Relaxed structures: Ge5Si

Films of Ge5Si with (100) faces were cut to different thicknesses. Hydrogen caps every broken bond. Indices refer to the conventional cell of the ordered crystal (I-4m2). On the cubic axes of the simpler crystal in which Si and Ge aren't told apart, (100) is of the type {110}. The in-plane lattice was held at the bulk's, and all atoms relaxed.

The (100) surface of Ge5Si (I-4m2), 4.0 Å film, hydrogen-capped, relaxed in PBE (GPAW):
24
Lattice="4.0406 0 0 0 17.1005 0 0 0 17.5921" pbc="T T F"
H 2.02 0.873 6.514
H 2.02 12.292 6.549
H 0 14.786 6.51
H 0 3.436 6.609
H 2.02 6.567 6.569
H 0 9.118 6.556
Si 0 4.31 7.835
Ge 2.02 5.647 7.837
Ge 0 10.011 7.842
Ge 2.02 11.409 7.843
Ge 0 15.68 7.796
Ge 2.02 17.076 7.798
Ge 2.02 1.461 9.75
Ge 0 2.859 9.75
Ge 2.02 7.13 9.796
Ge 0 8.525 9.794
Si 2.02 12.86 9.757
Ge 0 14.198 9.755
H 2.02 0.568 11.036
H 0 3.741 11.043
H 2.02 11.986 10.984
H 0 15.117 11.023
H 2.02 6.236 11.082
H 0 9.423 11.078

The (100) surface of Ge5Si (I-4m2), 6.1 Å film, hydrogen-capped, relaxed in PBE (GPAW):
30
Lattice="4.0406 0 0 0 17.1005 0 0 0 19.6103" pbc="T T F"
H 2.02 0.884 6.53
H 2.02 6.54 6.537
H 0 9.142 6.529
H 0 14.792 6.53
H 0 3.39 6.625
H 2.02 12.323 6.572
Si 0 4.288 7.835
Ge 2.02 5.631 7.815
Ge 0 10.014 7.832
Ge 0 15.686 7.819
Ge 2.02 17.09 7.818
Ge 2.02 11.421 7.855
Ge 2.02 1.453 9.805
Ge 0 2.893 9.805
Ge 2.02 7.098 9.805
Ge 0 8.533 9.805
Si 2.02 12.842 9.805
Ge 0 14.215 9.805
Si 0 4.288 11.775
Ge 2.02 5.631 11.796
Ge 0 10.014 11.779
Ge 2.02 11.421 11.755
Ge 0 15.686 11.792
Ge 2.02 17.09 11.792
H 0 3.39 12.986
H 2.02 12.323 13.038
H 2.02 0.884 13.08
H 2.02 6.54 13.074
H 0 9.142 13.081
H 0 14.792 13.08

The (100) surface of Ge5Si (I-4m2), 8.1 Å film, hydrogen-capped, relaxed in PBE (GPAW):
36
Lattice="4.0406 0 0 0 17.1005 0 0 0 21.6285" pbc="T T F"
H 2.02 0.886 6.533
H 2.02 6.517 6.528
H 0 9.153 6.513
H 0 14.796 6.525
H 0 3.373 6.646
H 2.02 12.343 6.578
Ge 2.02 5.621 7.816
Ge 0 10.024 7.818
Ge 0 15.686 7.817
Ge 2.02 17.09 7.821
Si 0 4.279 7.852
Ge 2.02 11.428 7.853
Ge 2.02 1.443 9.821
Ge 0 2.89 9.832
Ge 2.02 7.104 9.798
Ge 0 8.544 9.794
Si 2.02 12.837 9.815
Ge 0 14.214 9.807
Si 0 4.287 11.814
Ge 2.02 5.664 11.822
Ge 0 9.993 11.808
Ge 2.02 11.44 11.797
Ge 0 15.655 11.831
Ge 2.02 17.094 11.834
Ge 2.02 1.474 13.811
Ge 0 2.878 13.776
Ge 2.02 7.136 13.811
Ge 0 8.54 13.808
Si 2.02 12.829 13.777
Ge 0 14.172 13.812
H 2.02 11.924 14.982
H 2.02 0.603 15.115
H 0 3.793 15.05
H 2.02 6.246 15.104
H 0 9.436 15.096
H 0 15.067 15.1
